Computed properties of Mg3CdZn2O6 (Cm)

The starting structure is that of ZnO (P6_3mc), with 1/2 of the Zn replaced by Mg and 1/6 of the Zn replaced by Cd in one ordered arrangement.

PBEsol: plane-wave DFT (Quantum ESPRESSO), gave the structure
HSE06@PBE: hybrid DFT (GPAW), at the PBEsol geometry
PBEsol+U: plane-wave DFT (VASP; U = 7.5 eV on Zn d), at the PBEsol geometry

Computing times, on virtual CPUs of a shared server
Method | k-points | One run
PBEsol (Quantum ESPRESSO) | 8×8×5 | 8.5 min on 8 CPUs
PBEsol+U (VASP) | 8×8×5 | not given
mBJ (VASP) | 8×8×5 | not given
HSE06@PBE (GPAW) | 5×5×3 | not given
One run is the wall time to compute the 12-atom cell from scratch, at fixed geometry with those k-points, plus any analysis of its bands, orbitals and charges, which differs between methods.

{"space_group": "Cm (No. 8)", "abc_angstrom": [17.277, 3.308, 5.25], "angles": [90, 90.25, 90], "sites": [["O", "2a", 0.445, 0, 0.8781], ["O", "2a", 0.8997, 0, 0.3733], ["O", "2a", 0.7793, 0, 0.9203], ["O", "2a", 0.21, 0, 0.371], ["O", "2a", 0.1094, 0, 0.8758], ["O", "2a", 0.5554, 0, 0.3749], ["Mg", "2a", 0.8927, 0, 0.9959], ["Mg", "2a", 0.2192, 0, 0.9999], ["Mg", "2a", 0.1048, 0, 0.4963], ["Zn", "2a", 0.4489, 0, 0.5006], ["Zn", "2a", 0.5551, 0, 0.9966], ["Cd", "2a", 0.7802, 0, 0.4991]]}

Band gap (eV): PBEsol gives 1.51, HSE06@PBE gives 3.15, PBEsol+U gives 1.66
Formation energy (eV/atom): PBEsol gives −1.987
Volume per atom (Å³): PBEsol gives 12.50
Harmonic-mean electron mass (m_e): PBEsol+U gives 0.269

In PBEsol the gap is direct; the valence edge is mainly O p. mBJ in the program VASP disagrees on the harmonic-mean electron mass, giving 0.418 m_e. Local-orbital PBE+D4 in the program CP2K has no result, as it failed a test of convergence.

At 0 K, the machine-learned potential MACE-MPA-0 finds no imaginary vibration in a supercell of 24 atoms.